Orthorhombic NbMo2Si6 from first principles

This crystal was derived from NbV2Si6 (C222; itself made from VSi2 by substitution) by replacing V by Mo.

The geometry is from PBE (GPAW, 550 eV cutoff) under symmetry constraints. Values from the machine-learned potential MACE-MPA-0 follow a separate relaxation.

Computing times, on virtual CPUs of a shared server
Method | k-points | One run
PBE (GPAW) | 8×8×5 | 4.6 min on 2 CPUs
MACE-MPA-0 | n/a | under 1 s on 1 CPU
One run is the wall time to compute the 9-atom cell from scratch, at fixed geometry with those k-points, plus any analysis of its bands, orbitals and charges, which differs between methods.

The density of states is a broadened average over interpolated bands, and can be 20% or more from the value at the Fermi level itself.

The crystal is orthorhombic (C222). Its primitive cell in fractional coordinates:
a, b, c = 4.687, 4.687, 6.572 Å; α, β, γ = 90°, 90°, 119.65°
Si 0.3244 0.1606 0.1653
Si 0.1606 0.3244 0.8347
Si 0.1626 0.8374 0.5
Si 0.6756 0.8394 0.1653
Si 0.8394 0.6756 0.8347
Si 0.8374 0.1626 0.5
Mo 0.5 0 0.8351
Mo 0 0.5 0.1649
Nb 0.5 0.5 0.5

At 0 K, MACE-MPA-0 finds no imaginary vibration in a supercell of 72 atoms.

Formation energy (eV/atom): PBE gives −0.488, MACE-MPA-0 gives −0.507
Volume per atom (Å³): PBE gives 13.94, MACE-MPA-0 gives 13.85
Bulk modulus (GPa): MACE-MPA-0 gives 248
Density of states at E_F (states/eV per atom): PBE gives 0.29

It has no band gap in PBE, and the states at the Fermi level are mainly Mo d and Nb d.